Computed properties of Li4AlGa3C4 (P-43m)

Li4AlGa3C4 was derived from CuGaC (F-43m; itself made from Be2C by substitution) by replacing Cu by Li, then replacing 25% of the Ga by Al in an ordered pattern.

VASP relaxed the cell in PBEsol, with PBE PAW potentials (Li_sv, C, Al, Ga_d), a 520 eV cutoff, Gaussian smearing of 0.02 eV. That geometry also served for G0W0@PBE (VASP). A copy was also relaxed with the machine-learned potential PET-OMAD-S.

Computing times, on virtual CPUs of a shared Intel Xeon server
Method | k-points | One run
PBEsol (VASP) | 5×5×5 | not given
r2SCAN+D3(BJ) (GPAW) | 5×5×5 | 42 s on 2 CPUs
G0W0@PBE (VASP) | 2×2×2 | not given
PET-OMAD-S | n/a | under 1 s on 1 CPU
One run is the wall time to compute the 12-atom cell from scratch, at fixed geometry with those k-points, plus any analysis of its bands, orbitals and charges, which differs between methods.

The G0W0@PBE gap is rough, as its k-mesh is coarse. The formation energy's elemental references include diamond-cubic C.

data_Li4AlGa3C4
_symmetry_space_group_name_H-M 'P-43m'
_symmetry_Int_Tables_number 215
_cell_length_a 4.923
_cell_length_b 4.923
_cell_length_c 4.923
_cell_angle_alpha 90
_cell_angle_beta 90
_cell_angle_gamma 90
loop_
_atom_site_label
_atom_site_fract_x
_atom_site_fract_y
_atom_site_fract_z
C1 0.2536 0.2536 0.7464
Li1 0 0 0
Li2 0 0.5 0.5
Al1 0.5 0.5 0.5
Ga1 0 0 0.5

At 0 K, PBEsol finds no imaginary vibration at the zone centre. In PBEsol it is unstable against its elements.

Band gap (eV): PBEsol gives 1.06, G0W0@PBE gives 1.58
Formation energy (eV/atom): PBEsol gives 0.047, PET-OMAD-S gives 0.047
Volume per atom (Å³): PBEsol gives 9.94, PET-OMAD-S gives 9.97
Bulk modulus (GPa): PBEsol gives 130, PET-OMAD-S gives 131

In PBEsol the valence edge is mainly C p. In GPAW, PBEsol gives a formation energy of 0.093 eV/atom and a volume per atom of 10.22 Å³.